Relaxed structures: LiGe2N3

In LiGe2N3, one N atom in 18 (4-fold site) was replaced by C or O. All runs used one cell of 36 atoms, in which the atoms and the lattice relaxed.

C substituting for N (4-fold site) in LiGe2N3 (Cmc21), 1 in 18, spin-polarized, relaxed in r2SCAN:
36
Lattice="4.805 -2.7699 -5.0479 -4.805 -2.7699 -5.0479 0 5.5231 -5.0388" pbc="T T T"
Li 0 -1.9 -12.587
Ge -1.562 0.918 -12.56
Ge 1.562 0.918 -12.56
N -1.745 0.83 -10.699
N 1.745 0.83 -10.699
N 0 -1.663 -10.552
Li 0 -3.653 -10.076
Ge -1.56 -0.919 -10.051
Ge 1.56 -0.919 -10.051
Li 0 1.873 -10.08
Ge -3.189 1.85 -10.037
Ge 3.189 1.85 -10.037
N -1.81 -0.821 -8.193
N 1.81 -0.821 -8.193
N -2.978 1.951 -8.175
N 2.978 1.951 -8.175
N 0 -3.889 -8.052
N 0 1.595 -8.059
Li 0 3.557 -7.679
Li 0 -1.896 -7.548
Ge -3.23 -1.841 -7.53
Ge 3.23 -1.841 -7.53
Ge -1.568 0.913 -7.519
Ge 1.568 0.913 -7.519
N -2.98 -1.937 -5.675
N 2.98 -1.937 -5.675
N -1.814 0.821 -5.663
N 1.814 0.821 -5.663
N 0 -1.631 -5.491
C 0 3.818 -5.495
Li 0 1.762 -5.057
Ge -1.574 -0.912 -4.999
Ge 1.574 -0.912 -4.999
N -1.806 -0.817 -3.134
N 1.806 -0.817 -3.134
N 0 1.641 -2.994

C substituting for N (4-fold site) in LiGe2N3 (Cmc21), 1 in 18, spin-polarized, relaxed in PBEsol:
36
Lattice="4.8066 -2.772 -5.0491 -4.8066 -2.772 -5.0491 0 5.5267 -5.0397" pbc="T T T"
Li 0 -1.896 -12.597
Ge -1.56 0.92 -12.563
Ge 1.56 0.92 -12.563
N -1.736 0.837 -10.695
N 1.736 0.837 -10.695
N 0 -1.675 -10.566
Li 0 -3.659 -10.081
Ge -1.559 -0.92 -10.054
Ge 1.559 -0.92 -10.054
Li 0 1.873 -10.084
Ge -3.197 1.847 -10.041
Ge 3.197 1.847 -10.041
N -1.798 -0.828 -8.188
N 1.798 -0.828 -8.188
N -2.991 1.947 -8.171
N 2.991 1.947 -8.171
N 0 -3.879 -8.063
N 0 1.607 -8.071
Li 0 3.563 -7.682
Li 0 -1.893 -7.55
Ge -3.233 -1.84 -7.532
Ge 3.233 -1.84 -7.532
Ge -1.567 0.915 -7.521
Ge 1.567 0.915 -7.521
N -2.994 -1.932 -5.669
N 2.994 -1.932 -5.669
N -1.805 0.826 -5.658
N 1.805 0.826 -5.658
N 0 -1.644 -5.502
C 0 3.802 -5.502
Li 0 1.758 -5.059
Ge -1.573 -0.915 -5.001
Ge 1.573 -0.915 -5.001
N -1.795 -0.823 -3.128
N 1.795 -0.823 -3.128
N 0 1.655 -3.005

O substituting for N (4-fold site) in LiGe2N3 (Cmc21), 1 in 18, relaxed in r2SCAN:
36
Lattice="4.7887 -2.7633 -5.0751 -4.7887 -2.7633 -5.0751 0 5.5313 -5.0776" pbc="T T T"
Ge -1.55 0.929 -12.657
Ge 1.55 0.929 -12.657
Li 0 -1.895 -12.643
N -1.752 0.816 -10.786
N 1.752 0.816 -10.786
N 0 -1.676 -10.62
Li 0 -3.646 -10.127
Ge -1.551 -0.927 -10.106
Ge 1.551 -0.927 -10.106
Ge -3.159 1.852 -10.111
Li 0 1.899 -10.116
Ge 3.159 1.852 -10.111
N -1.788 -0.814 -8.24
N 1.788 -0.814 -8.24
N -3.003 1.942 -8.244
N 3.003 1.942 -8.244
N 0 -3.86 -8.103
N 0 1.659 -8.065
Li 0 3.642 -7.652
Li 0 -1.884 -7.58
Ge -3.221 -1.835 -7.582
Ge 3.221 -1.835 -7.582
Ge -1.567 0.925 -7.563
Ge 1.567 0.925 -7.563
N -3.005 -1.94 -5.712
N 3.005 -1.94 -5.712
N -1.792 0.835 -5.696
N 1.792 0.835 -5.696
O 0 3.871 -5.569
N 0 -1.643 -5.531
Li 0 1.865 -5.063
Ge -1.569 -0.911 -5.031
Ge 1.569 -0.911 -5.031
N -1.794 -0.823 -3.158
N 1.794 -0.823 -3.158
N 0 1.655 -3.033

O substituting for N (4-fold site) in LiGe2N3 (Cmc21), 1 in 18, relaxed in PBEsol:
36
Lattice="4.7915 -2.765 -5.0762 -4.7915 -2.765 -5.0762 0 5.5353 -5.0791" pbc="T T T"
Li 0 -1.892 -12.651
Ge -1.549 0.931 -12.661
Ge 1.549 0.931 -12.661
N -1.741 0.822 -10.784
N 1.741 0.822 -10.784
N 0 -1.689 -10.633
Li 0 -3.652 -10.133
Ge -1.549 -0.929 -10.109
Ge 1.549 -0.929 -10.109
Ge -3.162 1.853 -10.115
Li 0 1.9 -10.119
Ge 3.162 1.853 -10.115
N -1.778 -0.82 -8.237
N 1.778 -0.82 -8.237
N -3.015 1.938 -8.241
N 3.015 1.938 -8.241
N 0 -3.85 -8.115
N 0 1.672 -8.077
Li 0 3.647 -7.65
Li 0 -1.881 -7.584
Ge -3.225 -1.834 -7.584
Ge 3.225 -1.834 -7.584
Ge -1.566 0.928 -7.566
Ge 1.566 0.928 -7.566
N -3.016 -1.935 -5.707
N 3.016 -1.935 -5.707
N -1.784 0.842 -5.692
N 1.784 0.842 -5.692
O 0 3.861 -5.577
N 0 -1.653 -5.543
Li 0 1.863 -5.063
Ge -1.567 -0.912 -5.033
Ge 1.567 -0.912 -5.033
N -1.784 -0.829 -3.152
N 1.784 -0.829 -3.152
N 0 1.666 -3.042
